Relaxed structures: CsRbPb2Br6

Shear strain was applied to CsRbPb2Br6 between [110] and [001]. The strain is the decrease of the right angle between them, in hundredths of a radian. Indices refer to the conventional cell of the ordered crystal (P4/mmm). On the cubic axes of the simpler crystal in which Rb and Cs aren't told apart, [001] is of the type <100> and [110] is of the type <100>. Only the atoms relaxed in the strained cells.

CsRbPb2Br6 (P4/mmm), +1.2% shear strain between [110] and [001], relaxed in HSE06 (VASP):
{"group": "C2/m", "cell": {"a": 11.904, "b": 11.903, "c": 5.949, "beta": 90.69}, "sites": [["Br", "4e", 0.25, 0.25, 0], ["Br", "4h", 0, 0.2482, 0.5], ["Br", "4i", 0.2481, 0, 0.4987], ["Cs", "2b", 0, 0.5, 0], ["Pb", "4f", 0.25, 0.25, 0.5], ["Rb", "2a", 0, 0, 0]]}

CsRbPb2Br6 (P4/mmm), +1.2% shear strain between [110] and [001], relaxed in PBEsol (Quantum ESPRESSO):
{"group": "C2/m", "cell": {"a": 11.739, "b": 11.739, "c": 5.86, "beta": 90.69}, "sites": [["Br", "4e", 0.25, 0.25, 0], ["Br", "4h", 0, 0.2485, 0.5], ["Br", "4i", 0.2485, 0, 0.4992], ["Cs", "2b", 0, 0.5, 0], ["Pb", "4f", 0.25, 0.25, 0.5], ["Rb", "2a", 0, 0, 0]]}

CsRbPb2Br6 (P4/mmm), +1.2% shear strain between [110] and [001], relaxed in r2SCAN (VASP):
{"group": "C2/m", "cell": {"a": 11.859, "b": 11.859, "c": 5.922, "beta": 90.69}, "sites": [["Br", "4e", 0.25, 0.25, 0], ["Br", "4h", 0, 0.2482, 0.5], ["Br", "4i", 0.2482, 0, 0.4987], ["Cs", "2b", 0, 0.5, 0], ["Pb", "4f", 0.25, 0.25, 0.5], ["Rb", "2a", 0, 0, 0]]}

CsRbPb2Br6 (P4/mmm), +2.4% shear strain between [110] and [001], relaxed in HSE06 (VASP):
{"group": "C2/m", "cell": {"a": 11.904, "b": 11.903, "c": 5.95, "beta": 91.38}, "sites": [["Br", "4e", 0.25, 0.25, 0], ["Br", "4h", 0, 0.2483, 0.5], ["Br", "4i", 0.248, 0, 0.4973], ["Cs", "2b", 0, 0.5, 0], ["Pb", "4f", 0.25, 0.25, 0.5], ["Rb", "2a", 0, 0, 0]]}

CsRbPb2Br6 (P4/mmm), +2.4% shear strain between [110] and [001], relaxed in PBEsol (Quantum ESPRESSO):
{"group": "C2/m", "cell": {"a": 11.739, "b": 11.739, "c": 5.86, "beta": 91.38}, "sites": [["Br", "4e", 0.25, 0.25, 0], ["Br", "4h", 0, 0.2485, 0.5], ["Br", "4i", 0.2484, 0, 0.4985], ["Cs", "2b", 0, 0.5, 0], ["Pb", "4f", 0.25, 0.25, 0.5], ["Rb", "2a", 0, 0, 0]]}

CsRbPb2Br6 (P4/mmm), +2.4% shear strain between [110] and [001], relaxed in r2SCAN (VASP):
{"group": "C2/m", "cell": {"a": 11.86, "b": 11.859, "c": 5.922, "beta": 91.38}, "sites": [["Br", "4e", 0.25, 0.25, 0], ["Br", "4h", 0, 0.2483, 0.5], ["Br", "4i", 0.2481, 0, 0.4975], ["Cs", "2b", 0, 0.5, 0], ["Pb", "4f", 0.25, 0.25, 0.5], ["Rb", "2a", 0, 0, 0]]}

CsRbPb2Br6 (P4/mmm), +3.6% shear strain between [110] and [001], relaxed in HSE06 (VASP):
{"group": "C2/m", "cell": {"a": 11.905, "b": 11.903, "c": 5.95, "beta": 92.06}, "sites": [["Br", "4e", 0.25, 0.25, 0], ["Br", "4h", 0, 0.2485, 0.5], ["Br", "4i", 0.2478, 0, 0.4959], ["Cs", "2b", 0, 0.5, 0], ["Pb", "4f", 0.25, 0.25, 0.5], ["Rb", "2a", 0, 0, 0]]}

CsRbPb2Br6 (P4/mmm), +3.6% shear strain between [110] and [001], relaxed in PBEsol (Quantum ESPRESSO):
{"group": "C2/m", "cell": {"a": 11.741, "b": 11.739, "c": 5.861, "beta": 92.06}, "sites": [["Br", "4e", 0.25, 0.25, 0], ["Br", "4h", 0, 0.2485, 0.5], ["Br", "4i", 0.2484, 0, 0.4977], ["Cs", "2b", 0, 0.5, 0], ["Pb", "4f", 0.25, 0.25, 0.5], ["Rb", "2a", 0, 0, 0]]}

CsRbPb2Br6 (P4/mmm), +3.6% shear strain between [110] and [001], relaxed in r2SCAN (VASP):
{"group": "C2/m", "cell": {"a": 11.861, "b": 11.859, "c": 5.922, "beta": 92.06}, "sites": [["Br", "4e", 0.25, 0.25, 0], ["Br", "4h", 0, 0.2484, 0.5], ["Br", "4i", 0.248, 0, 0.4961], ["Cs", "2b", 0, 0.5, 0], ["Pb", "4f", 0.25, 0.25, 0.5], ["Rb", "2a", 0, 0, 0]]}
